Relaxed structures: NbMoB2

In NbMoB2, one Nb atom in 7 was replaced by V or Ta. All runs used one cell of 28 atoms, in which the atoms and the lattice relaxed.

V substituting for Nb in NbMoB2 (Amm2), 1 in 7, relaxed in r2SCAN (VASP):
28
Lattice="3.1107 6.4193 0 -3.1123 4.8152 -4.2789 -3.1123 4.8152 4.2789" pbc="T T T"
Mo -1.564 6.404 -2.504
Mo -1.55 9.646 -2.504
B -3.112 4.815 -1.805
B 0.005 4.813 -1.766
B -3.114 8.029 -1.771
B 0.001 8.021 -1.771
B -3.119 11.237 -1.766
B -1.559 4.815 -0.774
B -1.557 8.025 -0.78
B -1.555 11.235 -0.774
B 1.578 7.997 -0.745
B -4.692 8.053 -0.745
Nb -0.001 3.208 0
Nb -3.115 6.421 -0.004
Nb 0.006 6.42 0
Nb -3.119 9.629 0
Nb 0.001 9.628 -0.004
Nb -3.112 12.842 0
Mo -1.564 4.821 1.799
Mo -4.675 8.029 1.78
Mo -1.557 8.025 1.803
Mo 1.561 8.021 1.78
Mo -1.55 11.229 1.799
B -3.117 6.393 2.54
B 0.003 9.657 2.54
B -1.583 6.392 3.541
B -1.531 9.658 3.541
V -3.112 4.815 4.24

V substituting for Nb in NbMoB2 (Amm2), 1 in 7, relaxed in PBEsol (VASP):
28
Lattice="3.0959 6.3818 0 -3.0974 4.7871 -4.2561 -3.0974 4.7871 4.2561" pbc="T T T"
Mo -1.556 6.367 -2.491
Mo -1.543 9.589 -2.491
B -3.097 4.787 -1.799
B 0.005 4.786 -1.759
B -3.1 7.982 -1.765
B 0.001 7.975 -1.765
B -3.104 11.171 -1.759
B -1.551 4.787 -0.766
B -1.549 7.978 -0.771
B -1.548 11.169 -0.766
B -4.669 8.005 -0.738
B 1.571 7.951 -0.738
Nb -0.001 3.19 0.001
Nb -3.101 6.384 -0.003
Nb 0.005 6.383 0.001
Nb -3.104 9.573 0.001
Nb 0.002 9.572 -0.003
Nb -3.098 12.766 0.001
Mo -1.557 4.792 1.789
Mo -4.652 7.982 1.77
Mo -1.549 7.978 1.791
Mo 1.553 7.974 1.77
Mo -1.542 11.164 1.789
B -3.102 6.357 2.522
B 0.003 9.599 2.522
B -1.575 6.355 3.525
B -1.524 9.601 3.525
V -3.097 4.787 4.217

Ta substituting for Nb in NbMoB2 (Amm2), 1 in 7, relaxed in r2SCAN (VASP):
28
Lattice="3.1234 6.4506 0 -3.1242 4.8384 -4.2995 -3.1242 4.8384 4.2995" pbc="T T T"
Mo -1.564 6.45 -2.501
Mo -1.561 9.678 -2.501
B -3.124 4.838 -1.78
B 0 4.839 -1.774
B -3.125 8.064 -1.774
B 0 8.063 -1.774
B -3.125 11.288 -1.774
B -1.562 4.838 -0.771
B -4.688 8.066 -0.766
B -1.563 8.064 -0.77
B 1.563 8.062 -0.766
B -1.563 11.289 -0.771
Ta 0 0 0
Nb 0 3.226 -0.003
Nb -3.124 6.451 -0.003
Nb -0.002 6.451 -0.002
Nb -3.123 9.676 -0.002
Nb -0.001 9.676 -0.003
Nb -3.125 12.902 -0.003
Mo -1.563 4.838 1.802
Mo -4.687 8.065 1.8
Mo -1.563 8.064 1.803
Mo 1.562 8.062 1.8
Mo -1.562 11.289 1.802
B -3.124 6.451 2.525
B -0.001 9.676 2.525
B -1.564 6.449 3.534
B -1.561 9.678 3.534

Ta substituting for Nb in NbMoB2 (Amm2), 1 in 7, relaxed in PBEsol (VASP):
28
Lattice="3.1085 6.414 0 -3.1093 4.8109 -4.2769 -3.1093 4.8109 4.2769" pbc="T T T"
Ta -3.109 4.811 -4.275
Mo -1.556 6.414 -2.488
Mo -1.554 9.622 -2.488
B -3.109 4.811 -1.773
B 0 4.812 -1.768
B -3.11 8.019 -1.769
B 0 8.017 -1.769
B -3.11 11.224 -1.768
B -1.555 4.811 -0.763
B -4.665 8.019 -0.759
B -1.555 8.018 -0.762
B 1.555 8.017 -0.759
B -1.555 11.225 -0.763
Nb 0 3.208 -0.002
Nb -3.109 6.414 -0.002
Nb -0.002 6.414 -0.001
Nb -3.108 9.621 -0.001
Nb -0.001 9.621 -0.002
Nb -3.11 12.828 -0.002
Mo -1.555 4.81 1.791
Mo -4.665 8.019 1.79
Mo -1.555 8.018 1.792
Mo 1.554 8.017 1.79
Mo -1.555 11.225 1.791
B -3.109 6.415 2.507
B -0.001 9.621 2.507
B -1.556 6.413 3.518
B -1.554 9.623 3.518
